Relaxed structures: HgGaAlO4

Shear strain was applied to HgGaAlO4 between [11-20] and [0001]. The strain is the decrease of the right angle between them, in hundredths of a radian. Indices refer to the conventional cell of the ordered crystal (R3m). Only the atoms relaxed in the strained cells.

HgGaAlO4 (R3m), +1.5% shear strain between [11-20] and [0001], relaxed in PBEsol (VASP) (doubtful: the cells may differ in a second way, such as a distortion that only some of them made, so their differences needn't come from the stated change):
7
Lattice="-1.5691 -0.0118 2.7177 -3.1381 -0.0235 0 1.4989 -9.3439 -0.9059" pbc="T T T"
Hg 0.202 -6.564 -0.137
O -0.169 -8.647 0.047
O -0.056 -3.018 0.024
Al -0.086 -0.295 0.038
O -3.112 -5.2 1.78
Ga -3.194 -3.316 1.838
O -3.211 -1.098 1.846

HgGaAlO4 (R3m), +3% shear strain between [11-20] and [0001], relaxed in PBEsol (VASP) (doubtful: the cells may differ in a second way, such as a distortion that only some of them made, so their differences needn't come from the stated change):
7
Lattice="-1.5691 -0.0235 2.7177 -3.1381 -0.0471 0 1.4287 -9.3321 -0.9059" pbc="T T T"
Hg 0.172 -6.567 -0.14
O -0.254 -8.64 0.047
O -0.071 -3.019 0.025
Al -0.103 -0.292 0.036
O -3.149 -5.229 1.784
Ga -3.208 -3.343 1.839
O -3.223 -1.118 1.845

HgGaAlO4 (R3m), +4.5% shear strain between [11-20] and [0001], relaxed in PBEsol (VASP) (doubtful: the cells may differ in a second way, such as a distortion that only some of them made, so their differences needn't come from the stated change):
7
Lattice="-1.5691 -0.0353 2.7177 -3.1381 -0.0706 0 1.3586 -9.3203 -0.9059" pbc="T T T"
Hg 0.133 -6.567 -0.139
O -0.335 -8.635 0.046
O -0.085 -3.021 0.027
Al -0.118 -0.289 0.033
O -3.189 -5.257 1.786
Ga -3.219 -3.37 1.84
O -3.232 -1.139 1.843
